Relaxed structures: MnCo2Si

Films of MnCo2Si with (110) faces were cut to different thicknesses. Each has the bulk's composition, and bare surfaces. The in-plane lattice was held at the bulk's, and all atoms relaxed.

The (110) surface of MnCo2Si (Fm-3m), 3.9 Å film, spin-polarized, relaxed in PBEsol (GPAW):
8
Lattice="3.9432 0 0 0 5.5766 0 0 0 14.9657" pbc="T T F"
Mn 1.972 2.788 6.331
Si 1.972 0 6.555
Co 0 1.286 6.617
Co 0 4.29 6.617
Co 1.972 1.502 8.349
Co 1.972 4.075 8.349
Si 0 2.788 8.411
Mn 0 0 8.635

The (110) surface of MnCo2Si (Fm-3m), 5.9 Å film, spin-polarized, relaxed in PBEsol (GPAW):
12
Lattice="3.9432 0 0 0 5.5766 0 0 0 16.9313" pbc="T T F"
Mn 1.972 2.788 6.392
Si 1.972 0 6.515
Co 0 1.331 6.604
Co 0 4.246 6.604
Mn 0 0 8.466
Co 1.972 1.415 8.466
Si 0 2.788 8.466
Co 1.972 4.162 8.466
Co 0 1.331 10.327
Co 0 4.246 10.327
Si 1.972 0 10.416
Mn 1.972 2.788 10.539

The (110) surface of MnCo2Si (Fm-3m), 7.9 Å film, spin-polarized, relaxed in PBEsol (GPAW):
16
Lattice="3.9432 0 0 0 5.5766 0 0 0 18.897" pbc="T T F"
Mn 1.972 2.788 6.385
Si 1.972 0 6.49
Co 0 1.324 6.611
Co 0 4.253 6.611
Si 0 2.788 8.446
Mn 0 0 8.487
Co 1.972 1.396 8.471
Co 1.972 4.18 8.471
Co 0 1.392 10.426
Mn 1.972 2.788 10.41
Co 0 4.184 10.426
Si 1.972 0 10.45
Co 1.972 1.464 12.286
Co 1.972 4.112 12.286
Si 0 2.788 12.407
Mn 0 0 12.512
